Relaxed structures: In2O3

Films of In2O3 with (0001) faces were cut to different thicknesses. Each has the bulk's composition, and bare surfaces. The in-plane lattice was held at the bulk's, and all atoms relaxed.

In2O3 (R-3c), relaxed in PBE+D3(BJ) (CP2K):
{"group": "R-3c", "cell": {"a": 5.584, "c": 14.663}, "sites": [["In", "12c", 0, 0, 0.1418], ["O", "18e", 0, 0.2956, 0.75]]}

The (0001) surface of In2O3 (R-3c), 4.9 Å film, relaxed in r2SCAN (VASP):
10
Lattice="5.5185 0 0 -2.7593 4.7792 0 0 0 17.2199" pbc="T T F"
In 2.759 1.593 7.02
O -0.795 1.593 7.386
O 1.777 3.294 7.386
O -0.982 4.671 7.386
In 0 0 8.61
In 0 3.186 8.61
O 0.795 1.593 9.834
O -1.777 3.294 9.834
O 0.982 4.671 9.834
In 2.759 1.593 10.2

The (0001) surface of In2O3 (R-3c), 4.9 Å film, relaxed in PBE+D3(BJ) (CP2K):
10
Lattice="5.5841 0 0 -2.792 4.8359 0 0 0 17.2199" pbc="T T F"
In 2.792 1.612 7.007
O -0.796 1.612 7.36
O 1.794 3.341 7.36
O -0.998 4.719 7.36
In 0 0 8.61
In 0 3.224 8.61
O 0.796 1.612 9.859
O -1.794 3.341 9.859
O 0.998 4.719 9.859
In 2.792 1.612 10.212

The (0001) surface of In2O3 (R-3c), 7.4 Å film, relaxed in r2SCAN (VASP):
15
Lattice="5.5185 0 0 -2.7593 4.7792 0 0 0 19.6812" pbc="T T F"
O -0.771 1.51 7.387
In 2.759 1.593 7.366
O 1.837 3.356 7.387
O -1.066 4.692 7.387
In 0 3.186 8.353
In 0 0 8.719
O 0.866 1.686 9.841
O -1.732 3.186 9.841
O 0.866 4.686 9.841
In 2.759 1.593 10.962
In 0 3.186 11.329
In 0 0 12.315
O 1.988 0.083 12.294
O 4.453 1.681 12.294
O 1.837 3.016 12.294

The (0001) surface of In2O3 (R-3c), 7.4 Å film, relaxed in PBE+D3(BJ) (CP2K):
15
Lattice="5.5841 0 0 -2.792 4.8359 0 0 0 19.6812" pbc="T T F"
O -0.775 1.524 7.353
In 2.792 1.612 7.383
O 1.86 3.403 7.353
O -1.085 4.746 7.353
In 0 3.224 8.331
In 0 0 8.715
O 0.877 1.705 9.841
O -1.754 3.224 9.841
O 0.877 4.743 9.841
In 2.792 1.612 10.966
In 0 3.224 11.351
In 0 0 12.298
O 2.017 0.088 12.329
O 4.499 1.702 12.329
O 1.86 3.045 12.329

The (0001) surface of In2O3 (R-3c), 9.8 Å film, relaxed in r2SCAN (VASP):
20
Lattice="5.5185 0 0 -2.7593 4.7792 0 0 0 22.1426" pbc="T T F"
In 2.759 1.593 7.3
O -0.773 1.483 7.387
O 1.862 3.368 7.387
O -1.088 4.707 7.387
In 0 3.186 8.301
In 0 0 8.788
O 0.866 1.738 9.813
O -1.687 3.16 9.813
O 0.821 4.66 9.813
In 2.759 1.593 10.813
In 0 3.186 11.329
O 1.938 0.119 12.33
O 4.446 1.619 12.33
O 1.893 3.041 12.33
In 0 0 13.355
In 2.759 1.593 13.842
O 3.847 0.072 14.755
O 0.898 1.411 14.755
In 0 3.186 14.843
O 3.533 3.296 14.755

The (0001) surface of In2O3 (R-3c), 9.8 Å film, relaxed in PBE+D3(BJ) (CP2K):
20
Lattice="5.5841 0 0 -2.792 4.8359 0 0 0 22.1426" pbc="T T F"
O -0.777 1.49 7.35
In 2.792 1.612 7.307
O 1.89 3.418 7.35
O -1.113 4.764 7.35
In 0 3.224 8.26
In 0 0 8.794
O 0.878 1.763 9.802
O -1.704 3.194 9.802
O 0.826 4.715 9.802
In 2.792 1.612 10.812
In 0 3.224 11.331
O 1.966 0.121 12.341
O 4.496 1.642 12.341
O 1.914 3.073 12.341
In 0 0 13.348
In 2.792 1.612 13.883
O 3.905 0.072 14.793
O 0.902 1.418 14.793
In 0 3.224 14.836
O 3.569 3.346 14.793
